Relaxed structures: TaNbN2

In TaNbN2, one Nb atom in 12 (site 1 of 2) was replaced by W or Bi. All runs used one cell of 48 atoms, in which the atoms and the lattice relaxed.

TaNbN2 (P-6m2), relaxed in PBEsol (VASP):
{"group": "P-6m2", "cell": {"a": 2.931, "c": 17.179}, "sites": [["N", "2g", 0, 0, 0.0834], ["N", "2g", 0, 0, 0.2499], ["N", "2g", 0, 0, 0.4168], ["Nb", "1d", "1/3", "2/3", 0.5], ["Nb", "2h", "1/3", "2/3", 0.3338], ["Ta", "1c", "1/3", "2/3", 0], ["Ta", "2h", "1/3", "2/3", 0.1671]]}

TaNbN2 (P-6m2), relaxed in TPSS (VASP):
{"group": "P-6m2", "cell": {"a": 2.951, "c": 17.351}, "sites": [["N", "2g", 0, 0, 0.0834], ["N", "2g", 0, 0, 0.2497], ["N", "2g", 0, 0, 0.4168], ["Nb", "1d", "1/3", "2/3", 0.5], ["Nb", "2h", "1/3", "2/3", 0.3337], ["Ta", "1c", "1/3", "2/3", 0], ["Ta", "2h", "1/3", "2/3", 0.167]]}

W substituting for Nb (site 1 of 2) in TaNbN2 (P-6m2), 1 in 12, relaxed in PBEsol (VASP):
{"group": "P3m1", "cell": {"a": 5.857, "c": 17.161}, "sites": [["N", "1b", "1/3", "2/3", 0.0839], ["N", "1b", "1/3", "2/3", 0.2499], ["N", "1b", "1/3", "2/3", 0.4166], ["N", "1b", "1/3", "2/3", 0.5829], ["N", "1b", "1/3", "2/3", 0.75], ["N", "1b", "1/3", "2/3", 0.9168], ["N", "3d", 0.3298, 0.1649, 0.4153], ["N", "3d", 0.3303, 0.1652, 0.2511], ["N", "3d", 0.333, 0.1665, 0.5827], ["N", "3d", 0.333, 0.1665, 0.084], ["N", "3d", 0.3334, 0.1667, 0.7501], ["N", "3d", 0.3334, 0.1667, 0.9168], ["Nb", "1a", 0, 0, 0.4998], ["Nb", "1a", 0, 0, 0.6661], ["Nb", "3d", 0.0001, 0.5001, 0.3338], ["Nb", "3d", 0.0007, 0.5004, 0.4997], ["Nb", "3d", 0.5, 0.0001, 0.6661], ["Ta", "1a", 0, 0, 0.0001], ["Ta", "1a", 0, 0, 0.1672], ["Ta", "1a", 0, 0, 0.8329], ["Ta", "3d", 0, 0.5, 0.8329], ["Ta", "3d", 0.0007, 0.5004, 0.1674], ["Ta", "3d", 0.5, 0.0001, 0.0002], ["W", "1a", 0, 0, 0.3337]]}

Bi substituting for Nb (site 1 of 2) in TaNbN2 (P-6m2), 1 in 12, spin-polarized, relaxed in PBEsol (VASP):
{"group": "P3m1", "cell": {"a": 5.887, "c": 17.321}, "sites": [["Bi", "1a", 0, 0, 0.3344], ["N", "1b", "1/3", "2/3", 0.0806], ["N", "1b", "1/3", "2/3", 0.2502], ["N", "1b", "1/3", "2/3", 0.4159], ["N", "1b", "1/3", "2/3", 0.586], ["N", "1b", "1/3", "2/3", 0.751], ["N", "1b", "1/3", "2/3", 0.9156], ["N", "3d", 0.333, 0.1665, 0.7509], ["N", "3d", 0.3331, 0.1665, 0.9157], ["N", "3d", 0.3342, 0.1671, 0.0808], ["N", "3d", 0.3346, 0.1673, 0.5859], ["N", "3d", 0.3515, 0.1757, 0.2412], ["N", "3d", 0.3536, 0.1768, 0.4258], ["Nb", "1a", 0, 0, 0.5038], ["Nb", "1a", 0, 0, 0.6677], ["Nb", "3d", 0.0005, 0.5003, 0.6678], ["Nb", "3d", 0.5001, 0.0003, 0.3336], ["Nb", "3d", 0.5013, 0.0025, 0.5028], ["Ta", "1a", 0, 0, 0.1635], ["Ta", "1a", 0, 0, 0.8329], ["Ta", "1a", 0, 0, 0.9985], ["Ta", "3d", 0.0005, 0.5003, 0.9984], ["Ta", "3d", 0.5, 0.0001, 0.8329], ["Ta", "3d", 0.5011, 0.0022, 0.1642]]}

Bi substituting for Nb (site 1 of 2) in TaNbN2 (P-6m2), 1 in 12, spin-polarized, relaxed in TPSS (VASP):
{"group": "P3m1", "cell": {"a": 5.928, "c": 17.498}, "sites": [["Bi", "1a", 0, 0, 0.3342], ["N", "1b", "1/3", "2/3", 0.0806], ["N", "1b", "1/3", "2/3", 0.2501], ["N", "1b", "1/3", "2/3", 0.416], ["N", "1b", "1/3", "2/3", 0.5861], ["N", "1b", "1/3", "2/3", 0.7511], ["N", "1b", "1/3", "2/3", 0.9155], ["N", "3d", 0.3331, 0.1665, 0.751], ["N", "3d", 0.3331, 0.1665, 0.9157], ["N", "3d", 0.3342, 0.1671, 0.0807], ["N", "3d", 0.3346, 0.1673, 0.586], ["N", "3d", 0.3512, 0.1756, 0.241], ["N", "3d", 0.3531, 0.1766, 0.4258], ["Nb", "1a", 0, 0, 0.5038], ["Nb", "1a", 0, 0, 0.6678], ["Nb", "3d", 0.0005, 0.5002, 0.6679], ["Nb", "3d", 0.5001, 0.0002, 0.3336], ["Nb", "3d", 0.5012, 0.0025, 0.5029], ["Ta", "1a", 0, 0, 0.1634], ["Ta", "1a", 0, 0, 0.833], ["Ta", "1a", 0, 0, 0.9985], ["Ta", "3d", 0.0005, 0.5002, 0.9984], ["Ta", "3d", 0.5, 0.0001, 0.833], ["Ta", "3d", 0.5011, 0.0021, 0.164]]}
